Tetragonal TlLiOS from first principles

This crystal was built from LaAgOS (P4/nmm) by replacing Ag by Li, then replacing La by Tl.

Method
We optimised the atoms and lattice with plane-wave PBE+D3(BJ) in VASP, keeping the symmetry. For comparison we relaxed it with LDA (our DFT code).

Computing times, on virtual CPUs of a shared Intel Xeon (Granite Rapids) server
Method | k-points | One run
PBE+D3(BJ) (VASP) | 10×10×5 | not given
LDA (our DFT code) | 10×10×5 | 19 s on 1 CPU
r2SCAN (our DFT code) | 10×10×5 | 21 s on 1 CPU
HSE06 (our DFT code) | 5×5×3 | 2.2 min on 1 CPU
One run is the wall time to compute the 8-atom cell from scratch, at fixed geometry with those k-points, plus any analysis of its bands, orbitals and charges, which differs between methods.

A machine-learned potential finds that this structure, once disturbed, distorts and gains at least 176 meV per atom. The density of states is a broadened average over interpolated bands, and can be 20% or more from the value at the Fermi level itself. The orbitals' densities at the program's own Fermi level add up to more than the PBE+D3(BJ) density of states. Two such values in three are over 10% too low, and some by half. The formation energy's elemental references include the S8 molecule.

Structure
{"space_group": "P4/nmm (No. 129, origin choice 1)", "abc_angstrom": [3.935, 3.935, 8.175], "angles": [90, 90, 90], "sites": [["O", "2a", 0, 0, 0], ["S", "2c", 0, 0.5, 0.3324], ["Li", "2b", 0, 0, 0.5], ["Tl", "2c", 0.5, 0, 0.1382]]}

Stability
At 0 K, PBE+D3(BJ) finds it unstable against strain.

Properties
Property | Method and value
Formation energy (eV/atom) | PBE+D3(BJ) gives −0.684, LDA gives −0.771
Volume per atom (Å³) | PBE+D3(BJ) gives 15.83, LDA gives 15.11
Density of states at E_F (states/eV per atom) | PBE+D3(BJ) gives 0.11, LDA gives 0.11
Highest phonon at Γ (cm⁻¹) | PBE+D3(BJ) gives 501, LDA gives 526

It has no band gap in PBE+D3(BJ), and the states at the Fermi level are mainly S p and O p.